Relaxed structures: Ti9ScAl26

A second Sc atom was put on Al sites at different distances from the first, in Sc-doped TiAl3. All runs used one cell of 36 atoms, in which the atoms and the lattice relaxed.

Ti9ScAl26 (I4/mmm), relaxed in r2SCAN:
{"group": "I4/mmm", "cell": {"a": 11.571, "c": 8.538}, "sites": [["Al", "4d", 0, 0.5, 0.25], ["Al", "8h", 0.165, 0.165, 0.5], ["Al", "8i", 0, 0.3325, 0], ["Al", "16k", 0.1659, 0.3341, 0.25], ["Al", "16n", 0, 0.1687, 0.25], ["Sc", "2a", 0, 0, 0], ["Ti", "2b", 0, 0, 0.5], ["Ti", "8h", 0.1736, 0.1736, 0], ["Ti", "8j", 0, 0.3331, 0.5]]}

Ti9ScAl26 (I4/mmm), relaxed in PBEsol:
{"group": "I4/mmm", "cell": {"a": 11.54, "c": 8.524}, "sites": [["Al", "4d", 0, 0.5, 0.25], ["Al", "8h", 0.1649, 0.1649, 0.5], ["Al", "8i", 0, 0.3327, 0], ["Al", "16k", 0.166, 0.334, 0.25], ["Al", "16n", 0, 0.1684, 0.2496], ["Sc", "2a", 0, 0, 0], ["Ti", "2b", 0, 0, 0.5], ["Ti", "8h", 0.1734, 0.1734, 0], ["Ti", "8j", 0, 0.3329, 0.5]]}

Ti9Sc2Al25 (Cm), close pair, relaxed in r2SCAN:
{"group": "Cm", "cell": {"a": 14.475, "b": 11.615, "c": 8.595, "beta": 126.41}, "sites": [["Al", "2a", 0.0027, 0.5, 0.5858], ["Al", "2a", 0.1649, 0.5, 0.4926], ["Al", "2a", 0.1678, 0, 0.252], ["Al", "2a", 0.1708, 0, 0.7516], ["Al", "2a", 0.3321, 0.5, 0.4181], ["Al", "2a", 0.3323, 0, 0.1643], ["Al", "2a", 0.498, 0, 0.0799], ["Al", "4b", 0.0036, 0.1707, 0.0861], ["Al", "4b", 0.1613, 0.3295, 0.7431], ["Al", "4b", 0.165, 0.1657, 0.4974], ["Al", "4b", 0.1657, 0.3345, 0.2491], ["Al", "4b", 0.3341, 0.1695, 0.9176], ["Al", "4b", 0.3345, 0.1653, 0.4189], ["Al", "4b", 0.3355, 0.3354, 0.1753], ["Al", "4b", 0.4996, 0.3318, 0.5827], ["Al", "4b", 0.4999, 0.1681, 0.8335], ["Sc", "2a", 0.0052, 0, 0.8353], ["Sc", "2a", 0.3285, 0.5, 0.9119], ["Ti", "2a", 0.0024, 0, 0.3395], ["Ti", "2a", 0.1637, 0.5, 0.0015], ["Ti", "2a", 0.3332, 0, 0.6661], ["Ti", "4b", 0.1753, 0.1742, 0.0085], ["Ti", "4b", 0.3266, 0.3263, 0.6577], ["Ti", "4b", 0.4981, 0.1669, 0.3307]]}

Ti9Sc2Al25 (Cm), close pair, relaxed in PBEsol:
{"group": "Cm", "cell": {"a": 14.436, "b": 11.578, "c": 8.571, "beta": 126.42}, "sites": [["Al", "2a", 0.0023, 0.5, 0.5854], ["Al", "2a", 0.1647, 0.5, 0.4936], ["Al", "2a", 0.1679, 0, 0.2516], ["Al", "2a", 0.1703, 0, 0.7516], ["Al", "2a", 0.3324, 0.5, 0.4189], ["Al", "2a", 0.3326, 0, 0.1647], ["Al", "2a", 0.4982, 0, 0.0801], ["Al", "4b", 0.0033, 0.1703, 0.0855], ["Al", "4b", 0.1617, 0.3297, 0.7437], ["Al", "4b", 0.1649, 0.1657, 0.4974], ["Al", "4b", 0.1659, 0.3344, 0.2491], ["Al", "4b", 0.334, 0.1692, 0.9176], ["Al", "4b", 0.3344, 0.1656, 0.4188], ["Al", "4b", 0.3355, 0.3355, 0.1741], ["Al", "4b", 0.4996, 0.3322, 0.583], ["Al", "4b", 0.4999, 0.1679, 0.8335], ["Sc", "2a", 0.0051, 0, 0.8361], ["Sc", "2a", 0.3288, 0.5, 0.9116], ["Ti", "2a", 0.0022, 0, 0.3386], ["Ti", "2a", 0.1643, 0.5, 0.0015], ["Ti", "2a", 0.333, 0, 0.6658], ["Ti", "4b", 0.175, 0.1739, 0.0083], ["Ti", "4b", 0.3268, 0.3268, 0.6585], ["Ti", "4b", 0.4981, 0.1671, 0.3308]]}

Ti9Sc2Al25 (Immm), middle pair, relaxed in r2SCAN:
{"group": "Immm", "cell": {"a": 8.513, "b": 11.63, "c": 11.714}, "sites": [["Al", "2d", 0, 0.5, 0], ["Al", "4e", 0.249, 0.5, 0.5], ["Al", "4j", 0, 0.5, 0.3361], ["Al", "8l", 0, 0.1688, 0.3351], ["Al", "8m", 0.25, 0.5, 0.1644], ["Al", "8n", 0.2496, 0.3343, 0], ["Al", "16o", 0.2489, 0.167, 0.1687], ["Sc", "4g", 0, 0.1646, 0], ["Ti", "2c", 0, 0, 0.5], ["Ti", "4h", 0, 0.3346, 0.5], ["Ti", "4i", 0, 0, 0.1812], ["Ti", "8l", 0, 0.3397, 0.174]]}

Ti9Sc2Al25 (Immm), middle pair, relaxed in PBEsol:
{"group": "Immm", "cell": {"a": 8.491, "b": 11.595, "c": 11.679}, "sites": [["Al", "2d", 0, 0.5, 0], ["Al", "4e", 0.2497, 0, 0], ["Al", "4j", 0, 0.5, 0.3363], ["Al", "8l", 0, 0.1689, 0.3354], ["Al", "8m", 0.2499, 0.5, 0.1647], ["Al", "8n", 0.2491, 0.3341, 0], ["Al", "16o", 0.2485, 0.1669, 0.1685], ["Sc", "4g", 0, 0.1649, 0], ["Ti", "2c", 0, 0, 0.5], ["Ti", "4h", 0, 0.3347, 0.5], ["Ti", "4i", 0, 0, 0.1809], ["Ti", "8l", 0, 0.3396, 0.174]]}

Ti9Sc2Al25 (C2), far pair, relaxed in r2SCAN:
{"group": "C2", "cell": {"a": 8.586, "b": 16.461, "c": 9.278, "beta": 117.53}, "sites": [["Al", "2a", 0, 0.5022, 0], ["Al", "2a", 0, 0.8319, 0], ["Al", "2b", 0, 0.2551, 0.5], ["Al", "2b", 0, 0.4175, 0.5], ["Al", "2b", 0, 0.5824, 0.5], ["Al", "2b", 0, 0.7496, 0.5], ["Al", "2b", 0, 0.9124, 0.5], ["Al", "4c", 0.1612, 0.6667, 0.3291], ["Al", "4c", 0.1638, 0.918, 0.829], ["Al", "4c", 0.1652, 0.2498, 0.8287], ["Al", "4c", 0.1655, 0.3326, 0.3327], ["Al", "4c", 0.1656, 0.4163, 0.833], ["Al", "4c", 0.1657, 0.5826, 0.8303], ["Al", "4c", 0.1665, 0.7519, 0.8323], ["Al", "4c", 0.1703, 0.9997, 0.3319], ["Al", "4c", 0.1714, 0.0818, 0.8402], ["Sc", "2a", 0, 0.1679, 0], ["Sc", "2b", 0, 0.0832, 0.5], ["Ti", "2a", 0, 0.3412, 0], ["Ti", "2a", 0, 0.668, 0], ["Ti", "2a", 0, 0.9923, 0], ["Ti", "4c", 0.1627, 0.4988, 0.3305], ["Ti", "4c", 0.1655, 0.8332, 0.3311], ["Ti", "4c", 0.1741, 0.1669, 0.3447]]}

Ti9Sc2Al25 (C2), far pair, relaxed in PBEsol:
{"group": "C2", "cell": {"a": 8.562, "b": 16.414, "c": 9.252, "beta": 117.54}, "sites": [["Al", "2a", 0, 0.0841, 0], ["Al", "2a", 0, 0.2491, 0], ["Al", "2a", 0, 0.4162, 0], ["Al", "2a", 0, 0.5794, 0], ["Al", "2a", 0, 0.9213, 0], ["Al", "2b", 0, 0.169, 0.5], ["Al", "2b", 0, 0.4985, 0.5], ["Al", "4c", 0.1621, 0.3333, 0.8291], ["Al", "4c", 0.1641, 0.5845, 0.3296], ["Al", "4c", 0.1651, 0.9165, 0.3294], ["Al", "4c", 0.1656, 0.9993, 0.8329], ["Al", "4c", 0.1657, 0.083, 0.3332], ["Al", "4c", 0.1662, 0.2494, 0.3305], ["Al", "4c", 0.1669, 0.4183, 0.3323], ["Al", "4c", 0.1696, 0.6663, 0.8322], ["Al", "4c", 0.1706, 0.7487, 0.3398], ["Sc", "2a", 0, 0.7499, 0], ["Sc", "2b", 0, 0.8346, 0.5], ["Ti", "2b", 0, 0.0077, 0.5], ["Ti", "2b", 0, 0.3346, 0.5], ["Ti", "2b", 0, 0.6593, 0.5], ["Ti", "4c", 0.163, 0.1657, 0.8305], ["Ti", "4c", 0.1654, 0.4997, 0.831], ["Ti", "4c", 0.1735, 0.8334, 0.8444]]}
